Trigonal PtPdMn4 from first principles

This crystal was derived from PtPdNi4 (R-3m; itself made from PtAl2 by substitution) by replacing Ni by Mn.

Structure relaxed by PBE in the program Quantum ESPRESSO. Relaxed separately: the machine-learned potential PET-OMat-S.

Computing times, on virtual CPUs of a shared server
Method | k-points | One run
PBE (Quantum ESPRESSO) | 9×9×9 | 5.1 min on 8 CPUs
PET-OMat-S | n/a | under 1 s on 1 CPU
One run is the wall time to compute the 6-atom cell from scratch, at fixed geometry with those k-points, plus any analysis of its bands, orbitals and charges, which differs between methods.

A machine-learned potential finds that this structure, once disturbed, distorts and gains at least 368 meV per atom. The density of states is a broadened average over interpolated bands, and can be 20% or more from the value at the Fermi level itself. The formation energy's elemental references include antiferromagnetic fcc Mn. Bulk PtPdMn4 was computed with parallel spins. At its relaxed geometry under PBE, one antiparallel start ends about 245 meV per magnetic atom lower, so the moment, gap and stability given are not the ground state's.

Property | PBE | PET-OMat-S
Formation energy (eV/atom) | 0.314 | 0.225
Spin moment per atom (μB) | 2.84 | n/a
Volume per atom (Å³) | 17.00 | 14.93
Density of states at E_F (states/eV per atom) | 0.83 | n/a

It has no band gap in PBE, and the states at the Fermi level are mainly Mn d.

At 0 K, PET-OMat-S finds it unstable against strain. In PBE it is unstable against its elements.

The crystal is trigonal (R-3m). Its primitive cell in POSCAR format:
PtPdMn4
1.0
2.3363 4.0465 0
-2.3363 4.0465 0
0 -2.6977 5.3935
Mn Pd Pt
4 1 1
Direct
0.3443 0.3443 0.0329
0.1573 0.1573 0.472
0.8427 0.8427 0.528
0.6557 0.6557 0.9671
0 0 0
0.5 0.5 0.5